Relaxed structures: TiNbC2

Films of TiNbC2 with (11-20) faces were cut to different thicknesses. Each has the bulk's composition, and bare surfaces. Indices refer to the conventional cell of the ordered crystal (R-3m). On the cubic axes of the simpler crystal in which Ti and Nb aren't told apart, (11-20) is of the type {110}. The in-plane lattice was held at the bulk's, and all atoms relaxed.

The (11-20) surface of TiNbC2 (R-3m), 4.6 Å film, relaxed in r2SCAN (VASP):
12
Lattice="5.3948 0.0024 0 -1.8077 5.0943 0 0 0 16.0975" pbc="T T F"
C 0.898 1.286 6.489
C 2.689 3.81 6.489
Nb -0.904 2.547 6.621
Ti 2.697 0.001 6.659
Nb 0 0 8.049
C 3.573 1.279 8.049
Ti 1.794 2.548 8.049
C 0.014 3.818 8.049
Ti 2.697 0.001 9.439
Nb -0.904 2.547 9.477
C 0.898 1.286 9.609
C 2.689 3.81 9.609

The (11-20) surface of TiNbC2 (R-3m), 6.2 Å film, relaxed in r2SCAN (VASP):
16
Lattice="5.3948 0.0024 0 -1.8077 5.0943 0 0 0 17.6462" pbc="T T F"
C 0.899 1.297 6.524
C 2.688 3.8 6.524
Ti 2.697 0.001 6.67
Nb -0.904 2.547 6.654
Nb 0 0 7.913
C 3.576 1.287 7.98
Ti 1.794 2.548 7.951
C 0.011 3.81 7.98
Ti 2.697 0.001 9.695
C 0.915 1.263 9.666
Nb -0.904 2.547 9.733
C 2.672 3.834 9.666
Nb 0 0 10.992
Ti 1.794 2.548 10.976
C 3.592 1.253 11.122
C -0.005 3.844 11.122

The (11-20) surface of TiNbC2 (R-3m), 7.7 Å film, relaxed in r2SCAN (VASP):
20
Lattice="5.3948 0.0024 0 -1.8077 5.0943 0 0 0 19.1949" pbc="T T F"
C 0.893 1.29 6.503
C 2.694 3.807 6.503
Nb -0.904 2.547 6.64
Ti 2.697 0.001 6.666
Nb 0 0 7.97
C 3.57 1.276 7.993
Ti 1.794 2.548 8.004
C 0.017 3.821 7.993
Ti 2.697 0.001 9.597
C 0.924 1.282 9.597
Nb -0.904 2.547 9.597
C 2.663 3.815 9.597
Nb 0 0 11.225
C 3.57 1.276 11.202
Ti 1.794 2.548 11.191
C 0.017 3.821 11.202
Ti 2.697 0.001 12.529
Nb -0.904 2.547 12.555
C 0.893 1.29 12.692
C 2.694 3.807 12.692

The (11-20) surface of TiNbC2 (R-3m), 9.3 Å film, relaxed in r2SCAN (VASP):
24
Lattice="5.3948 0.0024 0 -1.8077 5.0943 0 0 0 20.7436" pbc="T T F"
C 0.885 1.295 6.5
C 2.702 3.801 6.5
Ti 2.697 0.001 6.648
Nb -0.904 2.547 6.613
Nb 0 0 7.953
C 3.569 1.272 7.979
Ti 1.794 2.548 7.992
C 0.018 3.825 7.979
Ti 2.697 0.001 9.628
C 0.922 1.286 9.602
Nb -0.904 2.547 9.622
C 2.665 3.811 9.602
Nb 0 0 11.121
C 3.568 1.263 11.141
Ti 1.794 2.548 11.116
C 0.019 3.833 11.141
Ti 2.697 0.001 12.752
C 0.922 1.277 12.765
Nb -0.904 2.547 12.791
C 2.665 3.819 12.765
Nb 0 0 14.131
Ti 1.794 2.548 14.096
C 3.606 1.254 14.243
C -0.019 3.842 14.243
